Relaxed structures: Ge3Si3N8

One point defect at a time was put into Ge3Si3N8: N vacancy (next to 1 Ge and 2 Si); Si vacancy; H interstitial. The perfect cell has 28 atoms. Its lattice was held, and the atoms relaxed.

A neutral N vacancy (next to 1 Ge and 2 Si) in Ge3Si3N8 (P-6), 28-atom cell, spin-polarized, relaxed in PBEsol (Quantum ESPRESSO):
27
Lattice="0 0 -5.9912 3.9184 -6.7869 0 -7.8368 0 0" pbc="T T T"
N 1.526 -6.667 -4.49
N -2.615 -4.783 -4.529
Si -4.152 -3.977 -4.502
N -3.927 -2.23 -4.505
N 1.094 -2.104 -4.523
Si -2.296 -1.611 -4.497
Si -5.289 -1.135 -4.459
Ge 1.451 -5.611 -2.996
Ge -1.704 -5.183 -2.996
N 0.004 -4.492 -2.996
N -4.963 -4.408 -2.996
Ge 0.244 -2.679 -2.996
N -1.519 -2.085 -2.996
N -5.284 -0.22 -2.996
N 1.526 -6.667 -1.502
N -2.615 -4.783 -1.463
Si -4.152 -3.977 -1.489
N -3.927 -2.23 -1.486
N 1.094 -2.104 -1.469
Si -2.296 -1.611 -1.494
Si -5.289 -1.135 -1.532
Ge 1.482 -5.633 0
Ge -1.676 -5.546 0
N -0.03 -4.616 0
N -4.97 -4.415 0
Ge 0.208 -2.785 0
N -1.501 -2.066 0
